Crystal record: Sc2Mn2FeCo3C2 (Fmmm)

Sc2Mn2FeCo3C2 was derived from ScMnCo2C (P4/mmm) by replacing 25% of the Co by Fe in an ordered pattern.

Method
PBEsol: plane-wave DFT (VASP), gave the structure
HSE06: hybrid DFT (our DFT code), at the PBEsol geometry

Computing times, on virtual CPUs of a shared AMD EPYC server
Method | k-points | One run
PBEsol (VASP) | 8×8×8 | not given
r2SCAN (our DFT code) | 8×8×8 | 2.7 min on 1 CPU
HSE12 (our DFT code) | 8×8×8 | 1.8 min on 16 CPUs
HSE06 (our DFT code) | 8×8×8 | 1.8 min on 16 CPUs
PBEsol+DMFT (w2dynamics) | 8×8×8 | not given
One run is the wall time to compute the 10-atom cell from scratch, at fixed geometry with those k-points, plus any analysis of its bands, orbitals and charges, which differs between methods. DMFT's k-points and times are for primitive cells, which can have fewer atoms, and one run covers its bands and all the iterations of its loop.

The formation energy's elemental references include diamond-cubic C and antiferromagnetic fcc Mn. The anisotropy is the energy with the spins across an axis, as a mean over such directions, less that with them along it. Here that axis is the orthorhombic axis of 7.62 Å. It is the spin-orbit part alone, with no dipolar or shape energy, for a perfectly ordered crystal at 0 K, from the magnetic force theorem on a finer k-mesh than the one listed (in the first method, 16×16×16). In tests on 17 metals, PBEsol gave the measured sign for 16, but came within a factor of two for only 10. HSE06 tends to make a metal's bands too wide and its moments too large, so a GGA is often nearer to measurement. Bulk Sc2Mn2FeCo3C2 was computed with parallel spins. At its relaxed geometry under PBEsol, one antiparallel start ends within 15 meV per magnetic atom, so the true order is left open.

Properties
Method | Formation energy (eV/atom) | Spin moment per atom (μB) | Volume per atom (Å³) | Magnetocrystalline anisotropy (positive for an easy axis), in meV/atom
PBEsol | −0.281 | 0.45 | 10.97 | −0.121
HSE06 | n/a | 1.30 | n/a | n/a

It has no band gap in PBEsol, and the states at the Fermi level are mainly Mn d and Co d. It has none in HSE12 or HSE06 either. In our DFT code, PBEsol gives a magnetocrystalline anisotropy (positive for an easy axis) of −0.144 meV/atom. Dynamical mean-field theory (PBEsol+DMFT in w2dynamics; U = 7.3 eV and J = 0.88 eV on Co d; U = 6.6 eV and J = 0.82 eV on Fe d; U = 6 eV and J = 0.76 eV on Mn d) describes the paramagnet at 600 K. Such results depend on U and J. The paramagnet is a metal whose quasiparticles are damped, so its mass enhancement is rough. It has a mass enhancement of 2.3 and unscreened d moments of up to 1.3 μB.

Stability
At 0 K, PBEsol in our DFT code finds no imaginary vibration at the zone centre. Its PBEsol energy of mixing from ScMnCo2C and ScMnFe2C in the P4/mmm structure is −3 meV/atom.

Structure
Orthorhombic, Fmmm (No. 69), with a = 7.586 Å, b = 7.590 Å, c = 7.617 Å
C 8g (0.250, 0, 0)
Sc 8c (0, 1/4, 1/4)
Mn 8d (1/4, 0, 1/4)
Fe 4b (0, 0, 1/2)
Co 4a (0, 0, 0), 8e (1/4, 1/4, 0)